Relaxed structures: NaSbO3

In NaSbO3, every Na atom was replaced by K, Ag or Tl. Each began in the structure of NaSbO3, and the atoms and the lattice relaxed within its symmetry.

NaSbO3 (R-3), relaxed in LAK (VASP):
{"group": "R-3", "cell": {"a": 5.324, "c": 15.764}, "sites": [["Na", "6c", 0, 0, 0.359], ["O", "18f", 0.0114, 0.3879, 0.4291], ["Sb", "6c", 0, 0, 0.16]]}

KSbO3 (R-3), relaxed in LAK (VASP):
{"group": "R-3", "cell": {"a": 5.414, "c": 18.239}, "sites": [["K", "6c", 0, 0, 0.3577], ["O", "18f", 0.0054, 0.605, 0.4377], ["Sb", "6c", 0, 0, 0.1637]]}

AgSbO3 (R-3), unstable to distortion according to a learned potential, relaxed in LAK (VASP):
{"group": "R-3", "cell": {"a": 5.371, "c": 17.08}, "sites": [["Ag", "6c", 0, 0, 0.3609], ["O", "18f", 0.007, 0.6171, 0.4347], ["Sb", "6c", 0, 0, 0.1628]]}

TlSbO3 (R-3), relaxed in r2SCAN (VASP):
{"group": "R-3", "cell": {"a": 5.332, "c": 21.995}, "sites": [["O", "18f", 0.0001, 0.619, 0.4496], ["Sb", "6c", 0, 0, 0.1666], ["Tl", "6c", 0, 0, 0.38]]}

TlSbO3 (R-3), relaxed in LAK (VASP):
{"group": "R-3", "cell": {"a": 5.362, "c": 22.47}, "sites": [["O", "18f", 0.0001, 0.6173, 0.4508], ["Sb", "6c", 0, 0, 0.1666], ["Tl", "6c", 0, 0, 0.3813]]}

AgSbO3 (R-3), held on the lattice of NaSbO3, relaxed in r2SCAN (VASP):
{"group": "R-3", "cell": {"a": 5.31, "c": 15.851}, "sites": [["Ag", "6c", 0, 0, 0.3642], ["O", "18f", 0.0068, 0.6155, 0.4295], ["Sb", "6c", 0, 0, 0.1623]]}

AgSbO3 (R-3), held on the lattice of NaSbO3, relaxed in LAK (VASP):
{"group": "R-3", "cell": {"a": 5.327, "c": 15.765}, "sites": [["Ag", "6c", 0, 0, 0.3653], ["O", "18f", 0.0072, 0.6126, 0.4295], ["Sb", "6c", 0, 0, 0.1618]]}
